Relaxed structures: TiPtCu4

In TiPtCu4, one Ti atom in 4 was replaced by Sc, Hf or Ta. All runs used one cell of 24 atoms, in which the atoms and the lattice relaxed.

TiPtCu4 (F-43m), relaxed in PBEsol:
{"group": "F-43m", "cell": {"a": 6.692}, "sites": [["Cu", "16e", 0.1248, 0.1248, 0.6248], ["Pt", "4c", 0.25, 0.25, 0.25], ["Ti", "4a", 0, 0, 0]]}

TiPtCu4 (F-43m), relaxed in r2SCAN+SOC:
{"group": "F-43m", "cell": {"a": 6.718}, "sites": [["Cu", "16e", 0.1248, 0.1248, 0.6248], ["Pt", "4c", 0.25, 0.25, 0.25], ["Ti", "4a", 0, 0, 0]]}

TiPtCu4 (F-43m), relaxed in HISS:
{"group": "F-43m", "cell": {"a": 6.733}, "sites": [["Cu", "16e", 0.1246, 0.1246, 0.6246], ["Pt", "4c", 0.25, 0.25, 0.25], ["Ti", "4a", 0, 0, 0]]}

TiPtCu4 (F-43m), relaxed in HSE06:
{"group": "F-43m", "cell": {"a": 6.753}, "sites": [["Cu", "16e", 0.1247, 0.1247, 0.6247], ["Pt", "4c", 0.25, 0.25, 0.25], ["Ti", "4a", 0, 0, 0]]}

Sc substituting for Ti in TiPtCu4 (F-43m), 1 in 4, relaxed in r2SCAN:
{"group": "P-43m", "cell": {"a": 6.749}, "sites": [["Cu", "4e", 0.3752, 0.3752, 0.6248], ["Cu", "12i", 0.1259, 0.1259, 0.6226], ["Pt", "4e", 0.2542, 0.2542, 0.2542], ["Sc", "1a", 0, 0, 0], ["Ti", "3c", 0, 0.5, 0.5]]}

Sc substituting for Ti in TiPtCu4 (F-43m), 1 in 4, relaxed in PBEsol:
{"group": "P-43m", "cell": {"a": 6.719}, "sites": [["Cu", "4e", 0.3752, 0.3752, 0.6248], ["Cu", "12i", 0.1258, 0.1258, 0.6228], ["Pt", "4e", 0.2542, 0.2542, 0.2542], ["Sc", "1a", 0, 0, 0], ["Ti", "3c", 0, 0.5, 0.5]]}

Sc substituting for Ti in TiPtCu4 (F-43m), 1 in 4, relaxed in r2SCAN+SOC:
{"group": "P-43m", "cell": {"a": 6.746}, "sites": [["Cu", "4e", 0.3752, 0.3752, 0.6248], ["Cu", "12i", 0.1259, 0.1259, 0.6227], ["Pt", "4e", 0.2543, 0.2543, 0.2543], ["Sc", "1a", 0, 0, 0], ["Ti", "3c", 0, 0.5, 0.5]]}

Sc substituting for Ti in TiPtCu4 (F-43m), 1 in 4, relaxed in HISS:
{"group": "P-43m", "cell": {"a": 6.771}, "sites": [["Cu", "4e", 0.3753, 0.3753, 0.6247], ["Cu", "12i", 0.1259, 0.1259, 0.6222], ["Pt", "4e", 0.2551, 0.2551, 0.2551], ["Sc", "1a", 0, 0, 0], ["Ti", "3c", 0, 0.5, 0.5]]}

Sc substituting for Ti in TiPtCu4 (F-43m), 1 in 4, relaxed in HSE06:
{"group": "P-43m", "cell": {"a": 6.788}, "sites": [["Cu", "4e", 0.3753, 0.3753, 0.6247], ["Cu", "12i", 0.1259, 0.1259, 0.6223], ["Pt", "4e", 0.2549, 0.2549, 0.2549], ["Sc", "1a", 0, 0, 0], ["Ti", "3c", 0, 0.5, 0.5]]}

Hf substituting for Ti in TiPtCu4 (F-43m), 1 in 4, relaxed in r2SCAN:
{"group": "P-43m", "cell": {"a": 6.747}, "sites": [["Cu", "4e", 0.3755, 0.3755, 0.6245], ["Cu", "12i", 0.126, 0.126, 0.6224], ["Hf", "1a", 0, 0, 0], ["Pt", "4e", 0.2511, 0.2511, 0.2511], ["Ti", "3c", 0, 0.5, 0.5]]}

Hf substituting for Ti in TiPtCu4 (F-43m), 1 in 4, relaxed in PBEsol:
{"group": "P-43m", "cell": {"a": 6.718}, "sites": [["Cu", "4e", 0.3754, 0.3754, 0.6246], ["Cu", "12i", 0.126, 0.126, 0.6226], ["Hf", "1a", 0, 0, 0], ["Pt", "4e", 0.2513, 0.2513, 0.2513], ["Ti", "3c", 0, 0.5, 0.5]]}

Hf substituting for Ti in TiPtCu4 (F-43m), 1 in 4, relaxed in r2SCAN+SOC:
{"group": "P-43m", "cell": {"a": 6.744}, "sites": [["Cu", "4e", 0.3755, 0.3755, 0.6245], ["Cu", "12i", 0.126, 0.126, 0.6225], ["Hf", "1a", 0, 0, 0], ["Pt", "4e", 0.2512, 0.2512, 0.2512], ["Ti", "3c", 0, 0.5, 0.5]]}

Hf substituting for Ti in TiPtCu4 (F-43m), 1 in 4, relaxed in HISS:
{"group": "P-43m", "cell": {"a": 6.763}, "sites": [["Cu", "4e", 0.3757, 0.3757, 0.6243], ["Cu", "12i", 0.126, 0.126, 0.6219], ["Hf", "1a", 0, 0, 0], ["Pt", "4e", 0.2512, 0.2512, 0.2512], ["Ti", "3c", 0, 0.5, 0.5]]}

Hf substituting for Ti in TiPtCu4 (F-43m), 1 in 4, relaxed in HSE06:
{"group": "P-43m", "cell": {"a": 6.782}, "sites": [["Cu", "4e", 0.3756, 0.3756, 0.6244], ["Cu", "12i", 0.126, 0.126, 0.622], ["Hf", "1a", 0, 0, 0], ["Pt", "4e", 0.2511, 0.2511, 0.2511], ["Ti", "3c", 0, 0.5, 0.5]]}

Ta substituting for Ti in TiPtCu4 (F-43m), 1 in 4, relaxed in r2SCAN:
{"group": "P-43m", "cell": {"a": 6.727}, "sites": [["Cu", "4e", 0.3755, 0.3755, 0.6245], ["Cu", "12i", 0.1254, 0.1254, 0.6241], ["Pt", "4e", 0.2474, 0.2474, 0.2474], ["Ta", "1a", 0, 0, 0], ["Ti", "3c", 0, 0.5, 0.5]]}

Ta substituting for Ti in TiPtCu4 (F-43m), 1 in 4, relaxed in PBEsol:
{"group": "P-43m", "cell": {"a": 6.698}, "sites": [["Cu", "4e", 0.3755, 0.3755, 0.6245], ["Cu", "12i", 0.1254, 0.1254, 0.624], ["Pt", "4e", 0.2477, 0.2477, 0.2477], ["Ta", "1a", 0, 0, 0], ["Ti", "3c", 0, 0.5, 0.5]]}

Ta substituting for Ti in TiPtCu4 (F-43m), 1 in 4, relaxed in r2SCAN+SOC:
{"group": "P-43m", "cell": {"a": 6.724}, "sites": [["Cu", "4e", 0.3755, 0.3755, 0.6245], ["Cu", "12i", 0.1253, 0.1253, 0.6241], ["Pt", "4e", 0.2474, 0.2474, 0.2474], ["Ta", "1a", 0, 0, 0], ["Ti", "3c", 0, 0.5, 0.5]]}

Ta substituting for Ti in TiPtCu4 (F-43m), 1 in 4, relaxed in HISS:
{"group": "P-43m", "cell": {"a": 6.738}, "sites": [["Cu", "4e", 0.3757, 0.3757, 0.6243], ["Cu", "12i", 0.1254, 0.1254, 0.6235], ["Pt", "4e", 0.2466, 0.2466, 0.2466], ["Ta", "1a", 0, 0, 0], ["Ti", "3c", 0, 0.5, 0.5]]}

Ta substituting for Ti in TiPtCu4 (F-43m), 1 in 4, relaxed in HSE06:
{"group": "P-43m", "cell": {"a": 6.758}, "sites": [["Cu", "4e", 0.3757, 0.3757, 0.6243], ["Cu", "12i", 0.1254, 0.1254, 0.6236], ["Pt", "4e", 0.2466, 0.2466, 0.2466], ["Ta", "1a", 0, 0, 0], ["Ti", "3c", 0, 0.5, 0.5]]}
